Relaxed structures: Ba5Co5O14

In Ba5Co5O14, one O atom in 14 (site 1 of 3) was replaced by C, F or S. All runs used one cell of 24 atoms, in which the atoms and the lattice relaxed.

Ba5Co5O14 (P-3m1), spin-polarized, relaxed in PBEsol:
{"group": "P-3m1", "cell": {"a": 5.591, "c": 11.759}, "sites": [["Ba", "1a", 0, 0, 0], ["Ba", "2d", "1/3", "2/3", 0.2269], ["Ba", "2d", "1/3", "2/3", 0.5813], ["Co", "1b", 0, 0, 0.5], ["Co", "2c", 0, 0, 0.2912], ["Co", "2d", "1/3", "2/3", 0.8609], ["O", "2d", "1/3", "2/3", 0.0083], ["O", "6i", 0.1477, 0.2954, 0.3975], ["O", "6i", 0.1596, 0.3193, 0.8018]]}

Ba5Co5O14 (P-3m1), spin-polarized, relaxed in r2SCAN+rVV10:
{"group": "P-3m1", "cell": {"a": 5.628, "c": 11.747}, "sites": [["Ba", "1a", 0, 0, 0], ["Ba", "2d", "1/3", "2/3", 0.2283], ["Ba", "2d", "1/3", "2/3", 0.5806], ["Co", "1b", 0, 0, 0.5], ["Co", "2c", 0, 0, 0.2944], ["Co", "2d", "1/3", "2/3", 0.8593], ["O", "2d", "1/3", "2/3", 0.0067], ["O", "6i", 0.1482, 0.2963, 0.3984], ["O", "6i", 0.1609, 0.3219, 0.801]]}

C substituting for O (site 1 of 3) in Ba5Co5O14 (P-3m1), 1 in 14, spin-polarized, relaxed in r2SCAN:
24
Lattice="5.6736 0 0 -2.8368 4.9135 0 0 0 11.9337" pbc="T T T"
Co 2.837 1.638 1.695
O 1.368 0.79 2.353
O 4.306 0.79 2.353
O 2.837 3.334 2.353
Ba 0 3.276 2.869
Co 0 0 3.486
O 0 1.423 4.739
O -1.605 4.202 4.739
O 1.605 4.202 4.739
Ba 2.837 1.638 5.03
Co 0 0 5.988
Ba 0 3.276 6.918
O 1.285 0.742 7.133
O 4.389 0.742 7.133
O 2.837 3.43 7.133
Co 0 0 8.426
Ba 2.837 1.638 9.209
O 0 1.622 9.619
O -1.432 4.102 9.619
O 1.432 4.102 9.619
Co 0 3.276 10.293
Ba 0 0 11.919
O 2.837 1.638 11.88
C 0 3.276 11.86

C substituting for O (site 1 of 3) in Ba5Co5O14 (P-3m1), 1 in 14, spin-polarized, relaxed in PBEsol (doubtful):
24
Lattice="5.5842 0 0 -2.7921 4.8361 0 0 0 11.8437" pbc="T T T"
Co 2.792 1.612 1.665
O 1.328 0.767 2.332
O 4.256 0.767 2.332
O 2.792 3.303 2.332
Ba 0 3.224 2.828
Co 0 0 3.436
O 0 1.425 4.707
O -1.558 4.124 4.707
O 1.558 4.124 4.707
Ba 2.792 1.612 5.01
Co 0 0 5.922
Ba 0 3.224 6.927
O 1.228 0.709 7.148
O 4.356 0.709 7.148
O 2.792 3.418 7.148
Co 0 0 8.394
Ba 2.792 1.612 9.174
O 0 1.561 9.491
O -1.44 4.055 9.491
O 1.44 4.055 9.491
Co 0 3.224 10.199
Ba 0 0 11.778
O 2.792 1.612 11.757
C 0 3.224 11.762

C substituting for O (site 1 of 3) in Ba5Co5O14 (P-3m1), 1 in 14, spin-polarized, relaxed in r2SCAN+rVV10:
24
Lattice="5.6452 0 0 -2.8226 4.8888 0 0 0 11.8881" pbc="T T T"
Co 2.823 1.63 1.68
O 1.359 0.785 2.343
O 4.286 0.785 2.343
O 2.823 3.32 2.343
Ba 0 3.259 2.856
Co 0 0 3.472
O 0 1.422 4.723
O -1.591 4.178 4.723
O 1.591 4.178 4.723
Ba 2.823 1.63 5.004
Co 0 0 5.967
Ba 0 3.259 6.895
O 1.284 0.741 7.106
O 4.361 0.741 7.106
O 2.823 3.406 7.106
Co 0 0 8.396
Ba 2.823 1.63 9.171
O 0 1.612 9.583
O -1.426 4.083 9.583
O 1.426 4.083 9.583
Co 0 3.259 10.261
O 2.823 1.63 11.821
C 0 3.259 11.829
Ba 0 0 11.872

F substituting for O (site 1 of 3) in Ba5Co5O14 (P-3m1), 1 in 14, spin-polarized, relaxed in r2SCAN:
24
Lattice="5.6659 0.006 -0.0201 -2.8278 4.9109 0.0245 -0.0423 0.0349 11.8601" pbc="T T T"
Ba -2.698 4.795 0.028
F -0.261 3.5 0.156
Co 2.798 1.661 1.678
O 4.289 0.797 2.263
O 1.367 0.794 2.384
O 2.832 3.326 2.404
Ba -0.015 3.285 2.763
Co 5.632 0.024 3.446
O -0.042 1.456 4.712
O 1.555 4.226 4.715
O -1.643 4.229 4.759
Ba 2.796 1.664 5
Co 5.636 0.024 5.926
Ba -0.024 3.293 6.888
O 4.428 0.722 7.126
O 1.227 0.729 7.167
O 2.822 3.493 7.166
Co -2.827 4.908 8.446
Ba 2.83 1.639 9.173
O -0.035 1.562 9.547
O 1.467 4.152 9.538
O -1.522 4.15 9.61
Co 0.053 3.243 10.096
O 2.565 1.85 11.809

F substituting for O (site 1 of 3) in Ba5Co5O14 (P-3m1), 1 in 14, spin-polarized, relaxed in PBEsol:
24
Lattice="5.6013 -0.001 -0.0027 -2.8016 4.8587 0.0232 -0.0057 0.0526 11.7753" pbc="T T T"
Ba 2.826 4.666 0.058
F -0.075 3.627 0.159
Co 2.785 1.633 1.655
O 1.331 0.761 2.318
O 4.258 0.762 2.283
O 2.797 3.293 2.416
Ba -0.01 3.244 2.758
Co 2.788 4.866 3.448
O -0.017 1.446 4.682
O -1.579 4.167 4.717
O 1.547 4.166 4.709
Ba 2.785 1.637 4.97
Co 2.784 4.876 5.932
Ba -0.017 3.258 6.82
O 1.222 0.734 7.128
O 4.348 0.735 7.124
O 2.784 3.448 7.144
Co 2.787 4.864 8.401
Ba 2.788 1.623 9.113
O -0.014 1.546 9.491
O -1.498 4.089 9.489
O 1.47 4.094 9.487
Co -0.004 3.232 10.054
O 2.715 1.962 11.698

F substituting for O (site 1 of 3) in Ba5Co5O14 (P-3m1), 1 in 14, spin-polarized, relaxed in r2SCAN+rVV10:
24
Lattice="5.6369 0.0065 -0.022 -2.8129 4.887 0.0257 -0.0461 0.0356 11.817" pbc="T T T"
Ba -2.689 4.783 0.029
F -0.264 3.481 0.166
Co 2.782 1.655 1.662
O 4.269 0.794 2.248
O 1.358 0.791 2.375
O 2.817 3.313 2.391
Ba -0.015 3.27 2.756
Co 5.603 0.025 3.428
O -0.043 1.455 4.695
O -1.629 4.204 4.742
O 1.542 4.203 4.698
Ba 2.781 1.656 4.979
Co 5.606 0.024 5.902
Ba -0.024 3.275 6.867
O 1.223 0.728 7.139
O 4.398 0.721 7.099
O 2.805 3.469 7.14
Co -2.814 4.884 8.419
Ba 2.814 1.632 9.135
O -0.036 1.552 9.514
O 1.461 4.135 9.507
O -1.514 4.129 9.578
Co 0.055 3.226 10.072
O 2.534 1.842 11.752

S substituting for O (site 1 of 3) in Ba5Co5O14 (P-3m1), 1 in 14, spin-polarized, relaxed in r2SCAN:
24
Lattice="5.6546 0 0 -2.8273 4.897 0 0 0 12.2658" pbc="T T T"
Ba 0 0 0.084
O 2.827 1.632 0.052
S 0 3.265 0.113
Co 2.827 1.632 1.794
O 1.371 0.792 2.518
O 4.283 0.792 2.518
O 2.827 3.314 2.518
Ba 0 3.265 3.036
Co 0 0 3.634
O 0 1.418 4.91
O -1.599 4.188 4.91
O 1.599 4.188 4.91
Ba 2.827 1.632 5.16
Co 0 0 6.13
Ba 0 3.265 7.066
O 1.238 0.715 7.354
O 4.417 0.715 7.354
O 2.827 3.468 7.354
Co 0 0 8.592
Ba 2.827 1.632 9.464
O 0 1.564 9.681
O -1.472 4.115 9.681
O 1.472 4.115 9.681
Co 0 3.265 10.274

S substituting for O (site 1 of 3) in Ba5Co5O14 (P-3m1), 1 in 14, spin-polarized, relaxed in PBEsol:
24
Lattice="5.6013 0 0 -2.8006 4.8509 0 0 0 12.1406" pbc="T T T"
O 2.801 1.617 0.012
Ba 0 0 0.073
S 0 3.234 0.124
Co 2.801 1.617 1.753
O 1.346 0.777 2.49
O 4.255 0.777 2.49
O 2.801 3.297 2.49
Ba 0 3.234 2.997
Co 0 0 3.581
O 0 1.422 4.863
O -1.569 4.14 4.863
O 1.569 4.14 4.863
Ba 2.801 1.617 5.11
Co 0 0 6.072
Ba 0 3.234 7.001
O 1.246 0.72 7.277
O 4.355 0.72 7.277
O 2.801 3.412 7.277
Co 0 0 8.516
Ba 2.801 1.617 9.387
O 0 1.531 9.595
O -1.475 4.085 9.595
O 1.475 4.085 9.595
Co 0 3.234 10.176

S substituting for O (site 1 of 3) in Ba5Co5O14 (P-3m1), 1 in 14, spin-polarized, relaxed in r2SCAN+rVV10:
24
Lattice="5.6289 0 0 -2.8144 4.8748 0 0 0 12.2074" pbc="T T T"
O 2.814 1.625 0.026
Ba 0 0 0.064
S 0 3.25 0.127
Co 2.814 1.625 1.769
O 1.364 0.787 2.499
O 4.265 0.787 2.499
O 2.814 3.3 2.499
Ba 0 3.25 3.025
Co 0 0 3.61
O 0 1.416 4.888
O -1.588 4.167 4.888
O 1.588 4.167 4.888
Ba 2.814 1.625 5.133
Co 0 0 6.103
Ba 0 3.25 7.037
O 1.238 0.715 7.322
O 4.391 0.715 7.322
O 2.814 3.445 7.322
Co 0 0 8.558
Ba 2.814 1.625 9.421
O 0 1.554 9.647
O -1.469 4.098 9.647
O 1.469 4.098 9.647
Co 0 3.25 10.237
